MgPt2Zn (P4/mmm)

MgPt2Zn was modelled from MgPt2In (Cmmm) by replacing In by Zn.

How was it computed?
r2SCAN: meta-GGA DFT (our DFT code), gave the structure
PBEsol: plane-wave DFT (our DFT code), relaxed for itself

Computing times, on virtual CPUs of a shared AMD EPYC server
Method | k-points | One run
r2SCAN (our DFT code) | 8×8×9 | 24 s on 1 CPU
PBEsol (our DFT code) | 8×8×9 | 18 s on 1 CPU
MS2 (GPAW) | 8×8×9 | not given
One run is the wall time to compute the 4-atom cell from scratch, at fixed geometry with those k-points, plus any analysis of its bands, orbitals and charges, which differs between methods.

The plasma energy is the unscreened one, from the bands' slopes on the Fermi surface, which was sampled on a fine grid of its own, and not on the k-mesh. It is not the plasmon's energy, which is shifted by transitions between bands. Among metals that have been measured, Drude fits to optical data mostly come within 10% of such values for simple and noble metals. They are up to about 40% lower for transition metals and their compounds, and lower still for strongly correlated ones. The mean over directions is a root mean square. Spin-orbit coupling can matter with Pt: in tests on metals with 5d elements, it lowered the plasma energy by 5% typically and 17% at most. The resistivity is only the part that phonons cause in a perfect, ordered crystal, by the Boltzmann equation with harmonic phonons and no thermal expansion. In tests, half of 74 compounds measured 1.1 to 2 times r2SCAN's value, or 1.2 to 2.1 times PBEsol's, in part from their defects. A quarter measured more, carbides often several times as much, and a few about a third less than was computed. Spin-orbit coupling is left out, and can matter with Pt: in tests with Ta, W, Re, Ir and Pt, leaving it out put the resistivity 4 to 36% low. The mean over directions is the inverse of the mean conductivity, and is near a polycrystal's value.

Where are the atoms?
data_MgPt2Zn
_symmetry_space_group_name_H-M 'P4/mmm'
_symmetry_Int_Tables_number 123
_cell_length_a 4.082
_cell_length_b 4.082
_cell_length_c 3.528
_cell_angle_alpha 90
_cell_angle_beta 90
_cell_angle_gamma 90
loop_
_atom_site_label
_atom_site_fract_x
_atom_site_fract_y
_atom_site_fract_z
Mg1 0 0 0
Zn1 0.5 0.5 0
Pt1 0 0.5 0.5

What does the calculation predict?
Formation energy (eV/atom): r2SCAN gives −0.789, PBEsol gives −0.716
Volume per atom (Å³): r2SCAN gives 14.69, PBEsol gives 14.53
Resistivity from phonons at 300 K (mean over directions), in μΩ cm: r2SCAN gives 3.98, PBEsol gives 3.93
Drude plasma energy (mean over directions), in eV: r2SCAN gives 6.60, PBEsol gives 6.42

It has no band gap in r2SCAN.

What is known of its stability?
At 0 K, r2SCAN finds no imaginary vibration in a supercell of 144 atoms.